Relaxed structures: Y4SnC2Bi

Films of Y4SnC2Bi with (11-20) faces were cut to different thicknesses. Each has the bulk's composition, and bare surfaces. The in-plane lattice was held at the bulk's, and all atoms relaxed.

The (11-20) surface of Y4SnC2Bi (P-6m2), 3.6 Å film, relaxed in r2SCAN:
16
Lattice="15.563 0 0 0 6.3508 0 0 0 14.8017" pbc="T T F"
Y 2.592 0.625 6.519
Y 12.971 0.625 6.519
Y 5.299 3.664 6.505
Y 10.264 3.664 6.505
Bi 7.782 1.618 6.753
Sn 0 2.444 7.054
C 3.953 5.323 7.294
C 11.61 5.323 7.294
C 3.953 2.147 7.508
C 11.61 2.147 7.508
Sn 0 5.62 7.747
Bi 7.782 4.794 8.049
Y 5.299 0.489 8.297
Y 10.264 0.489 8.297
Y 2.592 3.8 8.283
Y 12.971 3.8 8.283

The (11-20) surface of Y4SnC2Bi (P-6m2), 3.6 Å film, relaxed in PBEsol:
16
Lattice="15.6032 0 0 0 6.2413 0 0 0 14.8017" pbc="T T F"
Y 2.598 0.607 6.515
Y 13.005 0.607 6.515
Y 5.307 3.609 6.501
Y 10.296 3.609 6.501
Bi 7.802 1.613 6.78
Sn 0 2.377 7.078
C 3.959 5.231 7.31
C 11.644 5.231 7.31
C 3.959 2.11 7.491
C 11.644 2.11 7.491
Sn 0 5.498 7.724
Bi 7.802 4.733 8.022
Y 5.307 0.489 8.3
Y 10.296 0.489 8.3
Y 2.598 3.727 8.286
Y 13.005 3.727 8.286

The (11-20) surface of Y4SnC2Bi (P-6m2), 5.4 Å film, relaxed in r2SCAN:
24
Lattice="15.563 0 0 0 6.3508 0 0 0 16.6034" pbc="T T F"
Y 2.615 0.828 6.537
Y 12.948 0.828 6.537
Y 5.135 3.397 6.54
Y 10.428 3.397 6.54
Bi 7.782 1.445 6.708
C 3.898 5.298 6.738
C 11.665 5.298 6.738
Sn 0 2.65 6.788
Sn 0 0.04 8.302
Y 5.273 0.048 8.302
Y 10.29 0.048 8.302
C 3.925 2.131 8.302
C 11.638 2.131 8.302
Y 2.473 4.191 8.302
Y 13.09 4.191 8.302
Bi 7.782 4.443 8.302
Sn 0 2.65 9.815
Bi 7.782 1.445 9.895
C 3.898 5.298 9.865
C 11.665 5.298 9.865
Y 2.615 0.828 10.066
Y 12.948 0.828 10.066
Y 5.135 3.397 10.063
Y 10.428 3.397 10.063

The (11-20) surface of Y4SnC2Bi (P-6m2), 5.4 Å film, relaxed in PBEsol:
24
Lattice="15.6032 0 0 0 6.2413 0 0 0 16.6034" pbc="T T F"
Y 2.602 0.832 6.556
Y 13.002 0.832 6.556
Y 5.129 3.31 6.566
Y 10.475 3.31 6.566
Bi 7.802 1.404 6.741
Sn 0 2.653 6.814
C 3.894 5.21 6.758
C 11.709 5.21 6.758
Sn 0 0.003 8.302
Y 5.267 0.043 8.302
Y 10.336 0.043 8.302
C 3.915 2.091 8.302
C 11.688 2.091 8.302
Y 2.479 4.126 8.302
Y 13.124 4.126 8.302
Bi 7.802 4.371 8.302
Sn 0 2.653 9.789
C 3.894 5.21 9.846
C 11.709 5.21 9.846
Bi 7.802 1.404 9.862
Y 2.602 0.832 10.047
Y 13.002 0.832 10.047
Y 5.129 3.31 10.037
Y 10.475 3.31 10.037

The (11-20) surface of Y4SnC2Bi (P-6m2), 7.2 Å film, relaxed in r2SCAN:
32
Lattice="15.563 0 0 0 6.3508 0 0 0 18.4051" pbc="T T F"
Bi 7.782 1.628 6.019
Y 5.155 3.472 6.398
Y 10.408 3.472 6.398
Y 2.661 0.815 6.549
Y 12.902 0.815 6.549
C 3.967 5.344 6.971
C 11.596 5.344 6.971
Sn 0 2.669 7.234
C 4.011 2.116 7.937
C 11.552 2.116 7.937
Bi 7.782 4.059 8.015
Y 5.524 0.231 8.124
Y 10.039 0.231 8.124
Sn 0 6.014 8.134
Y 2.681 4.123 8.428
Y 12.882 4.123 8.428
Y 2.681 0.948 9.977
Y 12.882 0.948 9.977
Sn 0 2.839 10.271
Y 5.524 3.406 10.281
Y 10.039 3.406 10.281
Bi 7.782 0.884 10.39
C 4.011 5.292 10.468
C 11.552 5.292 10.468
Sn 0 5.845 11.171
C 3.967 2.168 11.434
C 11.596 2.168 11.434
Y 2.661 3.99 11.856
Y 12.902 3.99 11.856
Y 5.155 0.297 12.007
Y 10.408 0.297 12.007
Bi 7.782 4.803 12.387

The (11-20) surface of Y4SnC2Bi (P-6m2), 7.2 Å film, relaxed in PBEsol:
32
Lattice="15.6032 0 0 0 6.2413 0 0 0 18.4051" pbc="T T F"
Bi 7.802 1.539 6.191
Y 5.172 3.398 6.439
Y 10.431 3.398 6.439
Y 2.682 0.823 6.579
Y 12.921 0.823 6.579
C 3.968 5.249 7.009
C 11.635 5.249 7.009
Sn 0 2.618 7.269
C 4.02 2.091 7.985
C 11.584 2.091 7.985
Bi 7.802 4.075 8.002
Sn 0 5.883 8.117
Y 5.495 0.206 8.216
Y 10.108 0.206 8.216
Y 2.669 4.06 8.449
Y 12.934 4.06 8.449
Y 2.669 0.939 9.956
Y 12.934 0.939 9.956
Y 5.495 3.327 10.189
Y 10.108 3.327 10.189
Sn 0 2.762 10.288
Bi 7.802 0.955 10.403
C 4.02 5.212 10.42
C 11.584 5.212 10.42
Sn 0 5.739 11.136
C 3.968 2.128 11.396
C 11.635 2.128 11.396
Y 2.682 3.944 11.826
Y 12.921 3.944 11.826
Y 5.172 0.277 11.966
Y 10.431 0.277 11.966
Bi 7.802 4.66 12.214

The (11-20) surface of Y4SnC2Bi (P-6m2), 9.0 Å film, relaxed in r2SCAN:
40
Lattice="15.563 0 0 0 6.3508 0 0 0 20.2068" pbc="T T F"
Y 5.093 3.389 6.449
Y 10.47 3.389 6.449
Y 2.557 0.839 6.556
Y 13.006 0.839 6.556
Bi 7.782 1.469 6.636
Sn 0 2.696 6.781
C 3.854 5.296 6.781
C 11.709 5.296 6.781
Bi 7.782 4.33 7.857
Y 5.281 0.019 8.238
Y 10.282 0.019 8.238
C 3.936 2.123 8.159
C 11.627 2.123 8.159
Y 2.504 4.191 8.3
Y 13.059 4.191 8.3
Sn 0 0.107 8.464
Y 2.676 1.033 10.103
Y 12.887 1.033 10.103
Bi 7.782 1.079 10.103
Sn 0 2.889 10.103
Y 5.296 3.25 10.103
Y 10.267 3.25 10.103
C 3.989 5.279 10.103
C 11.574 5.279 10.103
Sn 0 0.107 11.743
Y 2.504 4.191 11.907
Y 13.059 4.191 11.907
Y 5.281 0.019 11.969
Y 10.282 0.019 11.969
C 3.936 2.123 12.048
C 11.627 2.123 12.048
Bi 7.782 4.33 12.35
Sn 0 2.696 13.426
C 3.854 5.296 13.426
C 11.709 5.296 13.426
Bi 7.782 1.469 13.571
Y 2.557 0.839 13.651
Y 13.006 0.839 13.651
Y 5.093 3.389 13.757
Y 10.47 3.389 13.757

The (11-20) surface of Y4SnC2Bi (P-6m2), 9.0 Å film, relaxed in PBEsol:
40
Lattice="15.6032 0 0 0 6.2413 0 0 0 20.2068" pbc="T T F"
Y 5.121 3.307 6.505
Y 10.482 3.307 6.505
Y 2.569 0.844 6.597
Y 13.034 0.844 6.597
Bi 7.802 1.386 6.714
C 3.873 5.209 6.81
C 11.73 5.209 6.81
Sn 0 2.664 6.916
Bi 7.802 4.27 7.922
C 3.937 2.088 8.178
C 11.666 2.088 8.178
Y 5.273 0.021 8.283
Y 10.33 0.021 8.283
Y 2.529 4.128 8.331
Y 13.074 4.128 8.331
Sn 0 0.024 8.487
Y 2.642 1.033 10.103
Y 12.961 1.033 10.103
Bi 7.802 1.135 10.103
Sn 0 2.921 10.103
Y 5.268 3.177 10.103
Y 10.335 3.177 10.103
C 3.977 5.197 10.103
C 11.626 5.197 10.103
Sn 0 0.024 11.72
Y 5.273 0.021 11.924
Y 10.33 0.021 11.924
Y 2.529 4.128 11.876
Y 13.074 4.128 11.876
C 3.937 2.088 12.029
C 11.666 2.088 12.029
Bi 7.802 4.27 12.285
Sn 0 2.664 13.291
C 3.873 5.209 13.397
C 11.73 5.209 13.397
Bi 7.802 1.386 13.493
Y 2.569 0.844 13.61
Y 13.034 0.844 13.61
Y 5.121 3.307 13.702
Y 10.482 3.307 13.702
